YbPd2 (Fd-3m)

This crystal was built from YbIr2 (Fd-3m) by replacing Ir by Pd.

Method
Structure relaxed by r2SCAN in the program VASP. Also run on that structure: the hybrid HSE06 (VASP). Relaxed separately: PBEsol (ABINIT).

Computing times, on virtual CPUs of a shared Intel Xeon server
Method | k-points | One run
r2SCAN (VASP) | 8×8×8 | not given
PBEsol (ABINIT) | 8×8×8 | 3.3 min on 8 CPUs
r2SCAN-L (VASP) | 8×8×8 | not given
SCAN (VASP) | 8×8×8 | not given
HSE06 (VASP) | 6×6×6 | not given
One run is the wall time to compute the 6-atom cell from scratch, at fixed geometry with those k-points, plus any analysis of its bands, orbitals and charges, which differs between methods. HSE06 (VASP) takes its exact exchange from every second k-point along each axis.

A machine-learned potential finds that this structure, once disturbed, distorts and gains at least 8 meV per atom. r2SCAN: The 4f electrons are frozen in the core as in Yb2+, so there are no 4f levels or moments. HSE06: The 4f electrons are frozen in the core as in Yb2+, so there are no 4f levels or moments. r2SCAN (VASP): With the Yb_2 pseudopotential, volumes can be far from those in all-electron runs with the same functional: YbO's is 5% smaller and YbF2's over 10% smaller, while YbS's is 4% larger. PBEsol (VASP): With the Yb_2 pseudopotential, volumes can be far from those in all-electron runs with the same functional: YbO's is 5% smaller and YbF2's over 10% smaller, while YbS's is 4% larger. HSE06 tends to make a metal's bands too wide and its moments too large, so a GGA is often nearer to measurement. The density of states is a broadened average over interpolated bands, and can be 20% or more from the value at the Fermi level itself.

Structure
{"space_group": "Fd-3m (No. 227, origin choice 1)", "abc_angstrom": [7.569, 7.569, 7.569], "angles": [90, 90, 90], "sites": [["Yb", "8a", 0, 0, 0], ["Pd", "16d", 0.125, 0.125, 0.625]]}

Properties
Property | r2SCAN | HSE06 | PBEsol
Formation energy (eV/atom) | −0.928 | n/a | −0.712
Volume per atom (Å³) | 18.07 | n/a | 18.13
Density of states within 0.4 eV of E_F (states/eV per atom) | 0.48 | 0.33 | 5.26

It has no band gap in r2SCAN, and the states at the Fermi level are mainly Pd d. It has none in HSE06 either. In VASP, PBEsol gives a formation energy of −0.862 eV/atom (while in ABINIT it gives −0.712 eV/atom), a volume per atom of 17.57 Å³ (while in ABINIT it gives 18.13 Å³) and a density of states within 0.4 eV of E_F of 0.52 states/eV per atom (while in ABINIT it gives 5.26 states/eV per atom).

Stability
At 0 K, the machine-learned potential SevenNet-l3i5 finds no imaginary vibration in a supercell of 48 atoms.